Relaxed structures: In2TlGaTe4

Biaxial strain was applied to In2TlGaTe4 in the (100) plane. Positive strain is tensile. Indices refer to the conventional cell of the ordered crystal (I222). On the tetragonal axes of the simpler crystal in which In and Tl aren't told apart, (100) is of the type {001}. The atoms and the rest of the lattice relaxed, so that the only stress is the imposed one.

In2TlGaTe4 (I222), relaxed in PBEsol (GPAW):
{"group": "I222", "cell": {"a": 6.903, "b": 8.291, "c": 8.321}, "sites": [["Ga", "2d", 0, 0.5, 0], ["In", "2a", 0, 0, 0], ["In", "2c", 0, 0, 0.5], ["Te", "8k", 0.234, 0.3185, 0.8194], ["Tl", "2b", 0, 0.5, 0.5]]}

In2TlGaTe4 (I222), -1.2% biaxial strain in the (100) plane, relaxed in PBEsol (GPAW):
{"group": "I222", "cell": {"a": 6.949, "b": 8.19, "c": 8.222}, "sites": [["Ga", "2d", 0, 0.5, 0], ["In", "2a", 0, 0, 0], ["In", "2c", 0, 0, 0.5], ["Te", "8k", 0.2341, 0.3172, 0.8181], ["Tl", "2b", 0, 0.5, 0.5]]}

In2TlGaTe4 (I222), -2.4% biaxial strain in the (100) plane, relaxed in PBEsol (GPAW):
{"group": "I222", "cell": {"a": 7.013, "b": 8.091, "c": 8.122}, "sites": [["Ga", "2d", 0, 0.5, 0], ["In", "2a", 0, 0, 0], ["In", "2c", 0, 0, 0.5], ["Te", "8k", 0.2342, 0.3158, 0.817], ["Tl", "2b", 0, 0.5, 0.5]]}

In2TlGaTe4 (I222), -3.6% biaxial strain in the (100) plane, relaxed in PBEsol (GPAW):
{"group": "I222", "cell": {"a": 7.078, "b": 7.991, "c": 8.022}, "sites": [["Ga", "2d", 0, 0.5, 0], ["In", "2a", 0, 0, 0], ["In", "2c", 0, 0, 0.5], ["Te", "8k", 0.2343, 0.314, 0.8155], ["Tl", "2b", 0, 0.5, 0.5]]}

In2TlGaTe4 (I222), -3.6% biaxial strain in the (100) plane, other dimensions held, relaxed in PBEsol (GPAW):
{"group": "I222", "cell": {"a": 6.903, "b": 7.991, "c": 8.022}, "sites": [["Ga", "2d", 0, 0.5, 0], ["In", "2a", 0, 0, 0], ["In", "2c", 0, 0, 0.5], ["Te", "8k", 0.2345, 0.3127, 0.8137], ["Tl", "2b", 0, 0.5, 0.5]]}
